Relaxed structures: PbLaScO4

A uniaxial stress strained PbLaScO4 along [001]. Positive strain is tensile. Indices refer to the conventional cell of the ordered crystal (I4mm). The atoms and the rest of the lattice relaxed, so that the only stress is the imposed one.

PbLaScO4 (I4mm), unstable to distortion according to a learned potential, relaxed in PBEsol (VASP):
{"group": "I4mm", "cell": {"a": 3.914, "c": 13.292}, "sites": [["La", "2a", 0, 0, 0.6338], ["O", "2a", 0, 0, 0.1741], ["O", "2a", 0, 0, 0.826], ["O", "4b", 0, 0.5, 0.0233], ["Pb", "2a", 0, 0, 0.3359], ["Sc", "2a", 0, 0, 0.9836]]}

PbLaScO4 (I4mm), -1.5% uniaxial strain along [001], relaxed in PBEsol (VASP):
{"group": "I4mm", "cell": {"a": 3.94, "c": 13.093}, "sites": [["La", "2a", 0, 0, 0.6341], ["O", "2a", 0, 0, 0.1729], ["O", "2a", 0, 0, 0.8255], ["O", "4b", 0, 0.5, 0.0224], ["Pb", "2a", 0, 0, 0.3374], ["Sc", "2a", 0, 0, 0.9853]]}

PbLaScO4 (I4mm), +1.5% uniaxial strain along [001], relaxed in PBEsol (VASP):
{"group": "I4mm", "cell": {"a": 3.89, "c": 13.491}, "sites": [["La", "2a", 0, 0, 0.6334], ["O", "2a", 0, 0, 0.1753], ["O", "2a", 0, 0, 0.8265], ["O", "4b", 0, 0.5, 0.0241], ["Pb", "2a", 0, 0, 0.3346], ["Sc", "2a", 0, 0, 0.982]]}

PbLaScO4 (I4mm), +3% uniaxial strain along [001], relaxed in PBEsol (VASP):
{"group": "I4mm", "cell": {"a": 3.867, "c": 13.691}, "sites": [["La", "2a", 0, 0, 0.6329], ["O", "2a", 0, 0, 0.1765], ["O", "2a", 0, 0, 0.8271], ["O", "4b", 0, 0.5, 0.0248], ["Pb", "2a", 0, 0, 0.3333], ["Sc", "2a", 0, 0, 0.9805]]}

PbLaScO4 (I4mm), +3% uniaxial strain along [001], other dimensions held, relaxed in PBEsol (VASP):
{"group": "I4mm", "cell": {"a": 3.915, "c": 13.691}, "sites": [["La", "2a", 0, 0, 0.6318], ["O", "2a", 0, 0, 0.1757], ["O", "2a", 0, 0, 0.8283], ["O", "4b", 0, 0.5, 0.0247], ["Pb", "2a", 0, 0, 0.3327], ["Sc", "2a", 0, 0, 0.9819]]}
